Relaxed structures: Na2IrO3

The amount of Al in Na2IrO3 was varied, by putting it in place of one Ir atom in cells of 36 and 24 atoms. In each cell the atoms and the lattice relaxed.

Na2IrO3 (C2/m), spin-polarized, relaxed in PBEsol (VASP):
{"group": "C2/m", "cell": {"a": 5.476, "b": 9.457, "c": 5.565, "beta": 109.55}, "sites": [["Ir", "4g", 0, 0.3331, 0], ["Na", "2a", 0, 0, 0], ["Na", "2d", 0, 0.5, 0.5], ["Na", "4h", 0, 0.1598, 0.5], ["O", "4i", 0.2034, 0.5, 0.2068], ["O", "8j", 0.2463, 0.3156, 0.7958]]}

Al substituting for Ir in Na2IrO3 (C2/m), 16.7% Al, spin-polarized, relaxed in PBEsol (VASP):
36
Lattice="0.864 -4.6791 5.273 0.864 4.6791 5.273 -7.2536 0 5.2762" pbc="T T T"
Na -0.921 -1.496 2.637
Na -0.921 1.482 2.637
O -0.115 -2.966 4.192
O 0.169 -0.024 4.201
O -5.246 0.069 4.2
O -0.165 2.943 4.211
Ir -4.548 -1.495 5.275
Na -7.242 0.005 5.278
Na -1.854 0.005 5.273
Ir 0.862 1.561 5.278
Ir -1.9 3.082 5.272
O -3.555 -2.922 6.329
O -0.813 -1.736 6.336
O -3.599 2.911 6.345
O -3.85 0.069 6.35
O -0.863 1.713 6.355
Na -2.8 -1.484 7.92
Na -5.452 0.003 7.918
Na -0.057 -0.026 7.91
Na -2.783 1.497 7.904
O -2.041 -2.97 9.468
O -4.633 -1.768 9.478
O -1.71 -0.008 9.458
O -4.676 1.757 9.495
O -1.973 2.969 9.466
Al -3.684 -3.112 10.548
Na -3.684 -0.008 10.548
Ir -0.976 1.561 10.542
Ir -6.331 -1.597 10.551
O -5.327 -2.97 11.628
O -5.657 -0.008 11.638
O -0.282 -0.024 11.619
O -5.394 2.969 11.63
Na -4.568 -1.484 13.177
Na -1.915 0.003 13.179
Na -4.584 1.497 13.192

Al substituting for Ir in Na2IrO3 (C2/m), 25% Al, spin-polarized, relaxed in PBEsol (VASP):
24
Lattice="-5.3823 0 0.0087 0.853 -4.6627 5.284 0.853 4.6627 5.284" pbc="T T T"
O -2.005 0.069 1.084
Na -0.879 1.486 2.606
Na -0.963 -1.479 2.66
Na -3.592 -0.016 2.667
O -0.188 -2.955 4.202
O -2.802 -1.776 4.227
O 0.161 -0.027 4.225
O -2.815 1.747 4.228
O -0.141 2.95 4.205
Na 0.853 -4.644 5.284
Al -1.838 -3.096 5.288
Ir 0.853 -1.63 5.284
Na -1.838 -0.022 5.288
Ir 0.853 1.559 5.284
Ir -1.838 3.174 5.288
O -0.874 -1.776 6.35
O -0.861 1.747 6.349
O -3.489 -2.955 6.375
O -3.837 -0.027 6.352
O -3.536 2.95 6.371
Na -2.714 -1.479 7.917
Na -0.084 -0.016 7.909
Na -2.797 1.486 7.971
O -1.671 0.069 9.493

Al substituting for Ir in Na2IrO3 (C2/m), 25% Al, spin-polarized, relaxed in r2SCAN (VASP):
24
Lattice="-5.3757 0 0.004 0.8566 -4.6508 5.2596 0.8566 4.6508 5.2596" pbc="T T T"
O -1.993 0.078 1.075
Na -0.95 -1.47 2.639
Na -0.872 1.472 2.612
Na -3.567 -0.037 2.657
O -0.19 -2.949 4.173
O -2.784 -1.774 4.189
O 0.151 -0.027 4.184
O -2.794 1.736 4.191
O -0.132 2.963 4.163
Na 0.857 -4.614 5.26
Al -1.831 -3.08 5.262
Ir 0.857 -1.63 5.26
Na -1.831 -0.035 5.262
Ir 0.857 1.559 5.26
Ir -1.831 3.17 5.262
O -0.878 -1.774 6.334
O -3.814 -0.027 6.339
O -0.869 1.736 6.332
O -3.473 -2.949 6.35
O -3.53 2.963 6.36
Na -2.712 -1.47 7.885
Na -0.095 -0.037 7.866
Na -2.79 1.472 7.911
O -1.669 0.078 9.448
